Relaxed structures: GeSb2Se2Te2

Biaxial strain was applied to GeSb2Se2Te2 in the (10-10) plane. Positive strain is tensile. Indices refer to the conventional cell of the ordered crystal (R-3m). The atoms and the rest of the lattice relaxed, so that the only stress is the imposed one.

GeSb2Se2Te2 (R-3m), relaxed in r2SCAN (our DFT code):
{"group": "R-3m", "cell": {"a": 4.155, "c": 38.387}, "sites": [["Ge", "3a", 0, 0, 0], ["Sb", "6c", 0, 0, 0.1368], ["Se", "6c", 0, 0, 0.295], ["Te", "6c", 0, 0, 0.4244]]}

GeSb2Se2Te2 (R-3m), relaxed in optPBE-vdW (VASP):
{"group": "R-3m", "cell": {"a": 4.216, "c": 38.882}, "sites": [["Ge", "3a", 0, 0, 0], ["Sb", "6c", 0, 0, 0.1365], ["Se", "6c", 0, 0, 0.2945], ["Te", "6c", 0, 0, 0.4241]]}

GeSb2Se2Te2 (R-3m), relaxed in r2SCAN+SOC (our DFT code):
{"group": "R-3m", "cell": {"a": 4.159, "c": 38.323}, "sites": [["Ge", "3a", 0, 0, 0], ["Sb", "6c", 0, 0, 0.1373], ["Se", "6c", 0, 0, 0.295], ["Te", "6c", 0, 0, 0.4247]]}

GeSb2Se2Te2 (R-3m), relaxed in HSE06 (our DFT code):
{"group": "R-3m", "cell": {"a": 4.123, "c": 38.495}, "sites": [["Ge", "3a", 0, 0, 0], ["Sb", "6c", 0, 0, 0.1352], ["Se", "6c", 0, 0, 0.2947], ["Te", "6c", 0, 0, 0.4234]]}

GeSb2Se2Te2 (R-3m), -2% biaxial strain in the (10-10) plane, relaxed in r2SCAN (our DFT code):
{"group": "C2/m", "cell": {"a": 7.341, "b": 4.071, "c": 12.742, "beta": 100.19}, "sites": [["Ge", "2a", 0, 0, 0], ["Sb", "4i", 0.1334, 0, 0.4136], ["Se", "4i", 0.2051, 0.5, 0.1155], ["Te", "4i", 0.0771, 0.5, 0.7257]]}

GeSb2Se2Te2 (R-3m), -2% biaxial strain in the (10-10) plane, relaxed in PBEsol (our DFT code):
{"group": "C2/m", "cell": {"a": 7.257, "b": 4.017, "c": 12.588, "beta": 99.98}, "sites": [["Ge", "2a", 0, 0, 0], ["Sb", "4i", 0.1357, 0, 0.4138], ["Se", "4i", 0.2046, 0.5, 0.1155], ["Te", "4i", 0.0779, 0.5, 0.7287]]}

GeSb2Se2Te2 (R-3m), -2% biaxial strain in the (10-10) plane, relaxed in HSE06 (our DFT code):
{"group": "C2/m", "cell": {"a": 7.283, "b": 4.046, "c": 12.702, "beta": 100.04}, "sites": [["Ge", "2a", 0, 0, 0], ["Sb", "4i", 0.1336, 0, 0.4095], ["Se", "4i", 0.2046, 0.5, 0.1164], ["Te", "4i", 0.0785, 0.5, 0.7281]]}

GeSb2Se2Te2 (R-3m), -2% biaxial strain in the (10-10) plane, relaxed in LDA (CP2K):
{"group": "C2/m", "cell": {"a": 7.245, "b": 4.011, "c": 12.528, "beta": 100.03}, "sites": [["Ge", "2a", 0, 0, 0], ["Sb", "4i", 0.1354, 0, 0.4144], ["Se", "4i", 0.2043, 0.5, 0.1146], ["Te", "4i", 0.0778, 0.5, 0.7285]]}

GeSb2Se2Te2 (R-3m), -1% biaxial strain in the (10-10) plane, relaxed in r2SCAN (our DFT code):
{"group": "C2/m", "cell": {"a": 7.257, "b": 4.113, "c": 12.884, "beta": 100.38}, "sites": [["Ge", "2a", 0, 0, 0], ["Sb", "4i", 0.1357, 0, 0.4119], ["Se", "4i", 0.2047, 0.5, 0.1153], ["Te", "4i", 0.0765, 0.5, 0.7264]]}

GeSb2Se2Te2 (R-3m), -1% biaxial strain in the (10-10) plane, relaxed in PBEsol (our DFT code):
{"group": "C2/m", "cell": {"a": 7.169, "b": 4.058, "c": 12.733, "beta": 100.3}, "sites": [["Ge", "2a", 0, 0, 0], ["Sb", "4i", 0.1368, 0, 0.4127], ["Se", "4i", 0.2047, 0.5, 0.1154], ["Te", "4i", 0.0773, 0.5, 0.729]]}

GeSb2Se2Te2 (R-3m), -1% biaxial strain in the (10-10) plane, relaxed in HSE06 (our DFT code):
{"group": "C2/m", "cell": {"a": 7.212, "b": 4.087, "c": 12.847, "beta": 100.33}, "sites": [["Ge", "2a", 0, 0, 0], ["Sb", "4i", 0.1347, 0, 0.4078], ["Se", "4i", 0.2049, 0.5, 0.1163], ["Te", "4i", 0.0776, 0.5, 0.7288]]}

GeSb2Se2Te2 (R-3m), -1% biaxial strain in the (10-10) plane, relaxed in LDA (CP2K):
{"group": "C2/m", "cell": {"a": 7.16, "b": 4.052, "c": 12.672, "beta": 100.33}, "sites": [["Ge", "2a", 0, 0, 0], ["Sb", "4i", 0.1365, 0, 0.4132], ["Se", "4i", 0.2044, 0.5, 0.1145], ["Te", "4i", 0.0773, 0.5, 0.7289]]}

GeSb2Se2Te2 (R-3m), +1% biaxial strain in the (10-10) plane, relaxed in r2SCAN (our DFT code):
{"group": "C2/m", "cell": {"a": 7.139, "b": 4.196, "c": 13.165, "beta": 100.86}, "sites": [["Ge", "2a", 0, 0, 0], ["Sb", "4i", 0.1374, 0, 0.4088], ["Se", "4i", 0.2055, 0.5, 0.1148], ["Te", "4i", 0.0745, 0.5, 0.7273]]}

GeSb2Se2Te2 (R-3m), +1% biaxial strain in the (10-10) plane, relaxed in PBEsol (our DFT code):
{"group": "C2/m", "cell": {"a": 7.033, "b": 4.14, "c": 13.015, "beta": 100.88}, "sites": [["Ge", "2a", 0, 0, 0], ["Sb", "4i", 0.1377, 0, 0.4109], ["Se", "4i", 0.2055, 0.5, 0.1152], ["Te", "4i", 0.0753, 0.5, 0.7292]]}

GeSb2Se2Te2 (R-3m), +1% biaxial strain in the (10-10) plane, relaxed in HSE06 (our DFT code):
{"group": "C2/m", "cell": {"a": 7.099, "b": 4.169, "c": 13.128, "beta": 100.82}, "sites": [["Ge", "2a", 0, 0, 0], ["Sb", "4i", 0.136, 0, 0.4041], ["Se", "4i", 0.2058, 0.5, 0.1158], ["Te", "4i", 0.0752, 0.5, 0.7303]]}

GeSb2Se2Te2 (R-3m), +1% biaxial strain in the (10-10) plane, relaxed in LDA (CP2K):
{"group": "C2/m", "cell": {"a": 7.024, "b": 4.133, "c": 12.953, "beta": 100.91}, "sites": [["Ge", "2a", 0, 0, 0], ["Sb", "4i", 0.1378, 0, 0.4111], ["Se", "4i", 0.2052, 0.5, 0.1141], ["Te", "4i", 0.0754, 0.5, 0.7292]]}

GeSb2Se2Te2 (R-3m), +2% biaxial strain in the (10-10) plane, relaxed in r2SCAN (our DFT code):
{"group": "C2/m", "cell": {"a": 7.082, "b": 4.237, "c": 13.305, "beta": 101.11}, "sites": [["Ge", "2a", 0, 0, 0], ["Sb", "4i", 0.1377, 0, 0.4071], ["Se", "4i", 0.2062, 0.5, 0.1144], ["Te", "4i", 0.0734, 0.5, 0.7278]]}

GeSb2Se2Te2 (R-3m), +2% biaxial strain in the (10-10) plane, relaxed in PBEsol (our DFT code):
{"group": "C2/m", "cell": {"a": 6.965, "b": 4.181, "c": 13.157, "beta": 101.19}, "sites": [["Ge", "2a", 0, 0, 0], ["Sb", "4i", 0.1382, 0, 0.4099], ["Se", "4i", 0.2059, 0.5, 0.115], ["Te", "4i", 0.0741, 0.5, 0.7292]]}

GeSb2Se2Te2 (R-3m), +2% biaxial strain in the (10-10) plane, relaxed in optPBE-vdW (VASP):
{"group": "C2/m", "cell": {"a": 7.187, "b": 4.301, "c": 13.469, "beta": 101.15}, "sites": [["Ge", "2a", 0, 0, 0], ["Sb", "4i", 0.1374, 0, 0.4061], ["Se", "4i", 0.2065, 0.5, 0.116], ["Te", "4i", 0.0739, 0.5, 0.7287]]}

GeSb2Se2Te2 (R-3m), +2% biaxial strain in the (10-10) plane, relaxed in r2SCAN+SOC (our DFT code):
{"group": "C2/m", "cell": {"a": 7.084, "b": 4.242, "c": 13.283, "beta": 101.12}, "sites": [["Ge", "2a", 0, 0, 0], ["Sb", "4i", 0.1391, 0, 0.4082], ["Se", "4i", 0.2059, 0.5, 0.1143], ["Te", "4i", 0.0724, 0.5, 0.7273]]}

GeSb2Se2Te2 (R-3m), +2% biaxial strain in the (10-10) plane, relaxed in HSE06 (our DFT code):
{"group": "C2/m", "cell": {"a": 7.05, "b": 4.211, "c": 13.267, "beta": 101.06}, "sites": [["Ge", "2a", 0, 0, 0], ["Sb", "4i", 0.1365, 0, 0.4016], ["Se", "4i", 0.2063, 0.5, 0.1154], ["Te", "4i", 0.0739, 0.5, 0.7315]]}

GeSb2Se2Te2 (R-3m), +2% biaxial strain in the (10-10) plane, relaxed in LDA (CP2K):
{"group": "C2/m", "cell": {"a": 6.96, "b": 4.174, "c": 13.093, "beta": 101.2}, "sites": [["Ge", "2a", 0, 0, 0], ["Sb", "4i", 0.1383, 0, 0.4099], ["Se", "4i", 0.2058, 0.5, 0.1139], ["Te", "4i", 0.0742, 0.5, 0.7295]]}

GeSb2Se2Te2 (R-3m), +2% biaxial strain in the (10-10) plane, other dimensions held, relaxed in r2SCAN (our DFT code):
{"group": "C2/m", "cell": {"a": 7.196, "b": 4.237, "c": 13.276, "beta": 100.41}, "sites": [["Ge", "2a", 0, 0, 0], ["Sb", "4i", 0.1352, 0, 0.4052], ["Se", "4i", 0.2054, 0.5, 0.1145], ["Te", "4i", 0.0739, 0.5, 0.7286]]}

GeSb2Se2Te2 (R-3m), +2% biaxial strain in the (10-10) plane, other dimensions held, relaxed in PBEsol (our DFT code):
{"group": "C2/m", "cell": {"a": 7.1, "b": 4.181, "c": 13.123, "beta": 100.39}, "sites": [["Ge", "2a", 0, 0, 0], ["Sb", "4i", 0.1361, 0, 0.4086], ["Se", "4i", 0.2054, 0.5, 0.1153], ["Te", "4i", 0.0745, 0.5, 0.7294]]}

GeSb2Se2Te2 (R-3m), +2% biaxial strain in the (10-10) plane, other dimensions held, relaxed in HSE06 (our DFT code):
{"group": "C2/m", "cell": {"a": 7.15, "b": 4.211, "c": 13.239, "beta": 100.37}, "sites": [["Ge", "2a", 0, 0, 0], ["Sb", "4i", 0.1336, 0, 0.4006], ["Se", "4i", 0.2055, 0.5, 0.1156], ["Te", "4i", 0.0752, 0.5, 0.7317]]}

GeSb2Se2Te2 (R-3m), +2% biaxial strain in the (10-10) plane, other dimensions held, relaxed in LDA (CP2K):
{"group": "C2/m", "cell": {"a": 7.088, "b": 4.174, "c": 13.06, "beta": 100.42}, "sites": [["Ge", "2a", 0, 0, 0], ["Sb", "4i", 0.136, 0, 0.4086], ["Se", "4i", 0.205, 0.5, 0.1141], ["Te", "4i", 0.0749, 0.5, 0.7297]]}
